Relaxed structures: Ni3CuAl2

One point defect at a time was put into Ni3CuAl2: Ni vacancy (next to 8 Al and 6 Ni); Ni vacancy (next to 4 Al, 4 Cu and 6 Ni); Ni-on-Cu antisite. The perfect cell has 24 atoms. Its lattice was held, and the atoms relaxed.

Ni3CuAl2 (P4/mmm), relaxed in SCAN+rVV10 (VASP):
{"group": "P4/mmm", "cell": {"a": 2.891, "c": 8.049}, "sites": [["Al", "2h", 0.5, 0.5, 0.1743], ["Cu", "1d", 0.5, 0.5, 0.5], ["Ni", "1a", 0, 0, 0], ["Ni", "2g", 0, 0, 0.3337]]}

A neutral Ni vacancy (next to 8 Al and 6 Ni) in Ni3CuAl2 (P4/mmm), 24-atom cell, relaxed in r2SCAN (our DFT code):
{"group": "I4/mmm", "cell": {"a": 5.784, "c": 16.39}, "sites": [["Al", "16m", 0.2446, 0.2446, 0.0853], ["Cu", "8f", 0.25, 0.25, 0.25], ["Ni", "2b", 0, 0, 0.5], ["Ni", "4c", 0, 0.5, 0], ["Ni", "4e", 0, 0, 0.1713], ["Ni", "4e", 0, 0, 0.3357], ["Ni", "8g", 0, 0.5, 0.1657]]}

A neutral Ni vacancy (next to 8 Al and 6 Ni) in Ni3CuAl2 (P4/mmm), 24-atom cell, relaxed in PBEsol (our DFT code):
{"group": "I4/mmm", "cell": {"a": 5.793, "c": 16.287}, "sites": [["Al", "16m", 0.2445, 0.2445, 0.0856], ["Cu", "8f", 0.25, 0.25, 0.25], ["Ni", "2b", 0, 0, 0.5], ["Ni", "4c", 0, 0.5, 0], ["Ni", "4e", 0, 0, 0.1717], ["Ni", "4e", 0, 0, 0.3353], ["Ni", "8g", 0, 0.5, 0.166]]}

A neutral Ni vacancy (next to 8 Al and 6 Ni) in Ni3CuAl2 (P4/mmm), 24-atom cell, relaxed in SCAN+rVV10 (VASP):
{"group": "I4/mmm", "cell": {"a": 5.781, "c": 16.098}, "sites": [["Al", "16m", 0.2459, 0.2459, 0.0861], ["Cu", "8f", 0.25, 0.25, 0.25], ["Ni", "2b", 0, 0, 0.5], ["Ni", "4c", 0, 0.5, 0], ["Ni", "4e", 0, 0, 0.171], ["Ni", "4e", 0, 0, 0.3351], ["Ni", "8g", 0, 0.5, 0.1658]]}

A neutral Ni vacancy (next to 4 Al, 4 Cu and 6 Ni) in Ni3CuAl2 (P4/mmm), 24-atom cell, relaxed in r2SCAN (our DFT code):
{"group": "I4mm", "cell": {"a": 5.784, "c": 16.39}, "sites": [["Al", "8c", 0.2458, 0.2458, 0.0885], ["Al", "8c", 0.2491, 0.2491, 0.9133], ["Cu", "8c", 0.2377, 0.2377, 0.2473], ["Ni", "2a", 0, 0, 0.3379], ["Ni", "2a", 0, 0, 0.5022], ["Ni", "2a", 0, 0, 0.6691], ["Ni", "2a", 0, 0, 0.8289], ["Ni", "2a", 0, 0, 0.9971], ["Ni", "4b", 0, 0.5, 0.0018], ["Ni", "4b", 0, 0.5, 0.1674], ["Ni", "4b", 0, 0.5, 0.3313]]}

A neutral Ni vacancy (next to 4 Al, 4 Cu and 6 Ni) in Ni3CuAl2 (P4/mmm), 24-atom cell, relaxed in PBEsol (our DFT code):
{"group": "I4mm", "cell": {"a": 5.793, "c": 16.287}, "sites": [["Al", "8c", 0.2454, 0.2454, 0.089], ["Al", "8c", 0.2489, 0.2489, 0.9129], ["Cu", "8c", 0.2365, 0.2365, 0.2473], ["Ni", "2a", 0, 0, 0.3381], ["Ni", "2a", 0, 0, 0.5023], ["Ni", "2a", 0, 0, 0.6696], ["Ni", "2a", 0, 0, 0.8282], ["Ni", "2a", 0, 0, 0.9969], ["Ni", "4b", 0, 0.5, 0.0018], ["Ni", "4b", 0, 0.5, 0.1677], ["Ni", "4b", 0, 0.5, 0.3309]]}

A neutral Ni-on-Cu antisite in Ni3CuAl2 (P4/mmm), 24-atom cell, relaxed in r2SCAN (our DFT code):
{"group": "I4/mmm", "cell": {"a": 5.784, "c": 16.39}, "sites": [["Al", "4e", 0, 0, 0.1633], ["Al", "4e", 0, 0, 0.3379], ["Al", "8g", 0, 0.5, 0.163], ["Cu", "2a", 0, 0, 0], ["Cu", "4c", 0, 0.5, 0], ["Ni", "2b", 0, 0, 0.5], ["Ni", "8f", 0.25, 0.25, 0.25], ["Ni", "16m", 0.2492, 0.2492, 0.4176]]}

A neutral Ni-on-Cu antisite in Ni3CuAl2 (P4/mmm), 24-atom cell, relaxed in PBEsol (our DFT code):
{"group": "I4/mmm", "cell": {"a": 5.793, "c": 16.287}, "sites": [["Al", "4e", 0, 0, 0.163], ["Al", "4e", 0, 0, 0.3383], ["Al", "8g", 0, 0.5, 0.1627], ["Cu", "2a", 0, 0, 0], ["Cu", "4c", 0, 0.5, 0], ["Ni", "2b", 0, 0, 0.5], ["Ni", "8f", 0.25, 0.25, 0.25], ["Ni", "16m", 0.2493, 0.2493, 0.4179]]}

A neutral Ni-on-Cu antisite in Ni3CuAl2 (P4/mmm), 24-atom cell, relaxed in SCAN+rVV10 (VASP):
{"group": "I4/mmm", "cell": {"a": 5.781, "c": 16.098}, "sites": [["Al", "4e", 0, 0, 0.1627], ["Al", "4e", 0, 0, 0.3383], ["Al", "8g", 0, 0.5, 0.1625], ["Cu", "2a", 0, 0, 0], ["Cu", "4c", 0, 0.5, 0], ["Ni", "2b", 0, 0, 0.5], ["Ni", "8f", 0.25, 0.25, 0.25], ["Ni", "16m", 0.2487, 0.2487, 0.4172]]}
